Sr4BaS5 (I4/mmm)

Sr4BaS5 was derived from Sr4CaS5 (I4/mmm) by replacing Ca by Ba.

How was it computed?
We optimised the atoms and lattice with plane-wave r2SCAN in VASP, keeping the symmetry. We then ran the hybrid HSE06 (VASP) on the result. For comparison we relaxed it with PBEsol (VASP) and the machine-learned potential PET-OMat-S.

Computing times, on virtual CPUs of a shared Intel Xeon server
Method | k-points | One run
r2SCAN (VASP) | 6×6×6 | 4.8 min on 2 CPUs
PBEsol (VASP) | 6×6×6 | 4 min on 1 CPU
TASK (VASP) | 6×6×6 | 6.5 min on 1 CPU
MS2 (VASP) | 6×6×6 | 6.4 min on 8 CPUs
HSE06 (VASP) | 3×3×3 | 2.4 min on 12 CPUs
DD-PBE0 (VASP) | 3×3×3 | 2.4 min on 12 CPUs
PET-OMat-S | n/a | under 1 s on 1 CPU
One run is the wall time to compute the 10-atom cell from scratch, at fixed geometry with those k-points, plus any analysis of its bands, orbitals and charges, which differs between methods. One run of DD-PBE0 (VASP) leaves out the run for its permittivity.

The formation energy's elemental references include the S8 molecule.

Where are the atoms?
The crystal is tetragonal (I4/mmm). Its primitive cell in extended XYZ format, in Å:
10
Lattice="0 -4.3401 0 -4.3401 0 0 2.1701 -2.1701 -15.3105" pbc="T T T"
S -2.17 -2.17 0
S -2.17 -2.17 -12.149
S 0 -4.34 -3.162
S -2.17 -2.17 -6.142
S 0 -4.34 -9.169
Ba 0 0 0
Sr -2.17 -2.17 -9.154
Sr 0 -4.34 -6.156
Sr -2.17 -2.17 -3.131
Sr 0 -4.34 -12.18

Ba has 6 S at 3.07 to 3.16 Å; Sr has 6 S at 2.99 to 3.13 Å.

What is known of its stability?
At 0 K, PBEsol finds no imaginary vibration at the zone centre.

What does the calculation predict?
Property | Method and value
Band gap (eV) | r2SCAN gives 2.74, HSE06 gives 3.33, PBEsol gives 2.14
Formation energy (eV/atom) | r2SCAN gives −2.443, PBEsol gives −2.166, PET-OMat-S gives −2.124
Volume per atom (Å³) | r2SCAN gives 28.84, PBEsol gives 27.80, PET-OMat-S gives 29.14
Mean static permittivity | PBEsol gives 12.5
Bulk modulus (GPa) | r2SCAN gives 50, PBEsol gives 51, PET-OMat-S gives 46
Harmonic-mean electron mass (m_e) | r2SCAN gives 0.447, PBEsol gives 0.423

In r2SCAN the gap is nearly direct; the valence edge is mainly S p; the conduction edge is mainly Sr d and Ba d.